Relaxed structures: RhSnTe

Hydrostatic pressure was applied to RhSnTe. The atoms and the lattice relaxed at each pressure.

RhSnTe (P21/c), relaxed in HSE06 (VASP):
{"group": "P2_1/c", "cell": {"a": 6.676, "b": 6.606, "c": 6.766, "beta": 117.3}, "sites": [["Rh", "4e", 0.2354, 0.5041, 0.7169], ["Sn", "4e", 0.1517, 0.1527, 0.8343], ["Te", "4e", 0.3436, 0.6275, 0.1324]]}

RhSnTe (P21/c), relaxed in PBEsol (VASP):
{"group": "P2_1/c", "cell": {"a": 6.659, "b": 6.59, "c": 6.766, "beta": 117.18}, "sites": [["Rh", "4e", 0.2346, 0.5046, 0.7138], ["Sn", "4e", 0.1515, 0.1527, 0.8321], ["Te", "4e", 0.344, 0.6295, 0.1285]]}

RhSnTe (P21/c), at 0.5 GPa, relaxed in HSE06 (VASP):
{"group": "P2_1/c", "cell": {"a": 6.668, "b": 6.596, "c": 6.758, "beta": 117.35}, "sites": [["Rh", "4e", 0.2355, 0.5043, 0.7169], ["Sn", "4e", 0.1518, 0.1528, 0.8343], ["Te", "4e", 0.3435, 0.6275, 0.1323]]}

RhSnTe (P21/c), at 0.5 GPa, relaxed in PBEsol (VASP):
{"group": "P2_1/c", "cell": {"a": 6.649, "b": 6.582, "c": 6.756, "beta": 117.23}, "sites": [["Rh", "4e", 0.2346, 0.5048, 0.7138], ["Sn", "4e", 0.1516, 0.1527, 0.8319], ["Te", "4e", 0.3439, 0.6295, 0.1286]]}

RhSnTe (P21/c), at 0.5 GPa, relaxed in r2SCAN (VASP):
{"group": "P2_1/c", "cell": {"a": 6.713, "b": 6.635, "c": 6.806, "beta": 116.95}, "sites": [["Rh", "4e", 0.2344, 0.5028, 0.7161], ["Sn", "4e", 0.1509, 0.1514, 0.8338], ["Te", "4e", 0.344, 0.6284, 0.1313]]}

RhSnTe (P21/c), at 1 GPa, relaxed in HSE06 (VASP):
{"group": "P2_1/c", "cell": {"a": 6.658, "b": 6.588, "c": 6.749, "beta": 117.41}, "sites": [["Rh", "4e", 0.2354, 0.5044, 0.7168], ["Sn", "4e", 0.1519, 0.1528, 0.8341], ["Te", "4e", 0.3434, 0.6275, 0.1324]]}

RhSnTe (P21/c), at 1 GPa, relaxed in PBEsol (VASP):
{"group": "P2_1/c", "cell": {"a": 6.639, "b": 6.574, "c": 6.746, "beta": 117.28}, "sites": [["Rh", "4e", 0.2345, 0.5049, 0.7137], ["Sn", "4e", 0.1518, 0.1527, 0.8317], ["Te", "4e", 0.3438, 0.6295, 0.1287]]}

RhSnTe (P21/c), at 1 GPa, relaxed in r2SCAN (VASP):
{"group": "P2_1/c", "cell": {"a": 6.703, "b": 6.626, "c": 6.796, "beta": 117.0}, "sites": [["Rh", "4e", 0.2344, 0.5029, 0.716], ["Sn", "4e", 0.1511, 0.1514, 0.8336], ["Te", "4e", 0.3439, 0.6284, 0.1313]]}

RhSnTe (P21/c), at 1.5 GPa, relaxed in HSE06 (VASP):
{"group": "P2_1/c", "cell": {"a": 6.649, "b": 6.58, "c": 6.74, "beta": 117.47}, "sites": [["Rh", "4e", 0.2354, 0.5045, 0.7168], ["Sn", "4e", 0.1521, 0.1528, 0.834], ["Te", "4e", 0.3433, 0.6275, 0.1325]]}

RhSnTe (P21/c), at 1.5 GPa, relaxed in PBEsol (VASP):
{"group": "P2_1/c", "cell": {"a": 6.629, "b": 6.567, "c": 6.737, "beta": 117.33}, "sites": [["Rh", "4e", 0.2345, 0.505, 0.7136], ["Sn", "4e", 0.1519, 0.1527, 0.8316], ["Te", "4e", 0.3437, 0.6295, 0.1287]]}

RhSnTe (P21/c), at 1.5 GPa, relaxed in r2SCAN (VASP):
{"group": "P2_1/c", "cell": {"a": 6.692, "b": 6.618, "c": 6.786, "beta": 117.05}, "sites": [["Rh", "4e", 0.2344, 0.503, 0.7159], ["Sn", "4e", 0.1512, 0.1514, 0.8334], ["Te", "4e", 0.3438, 0.6284, 0.1313]]}
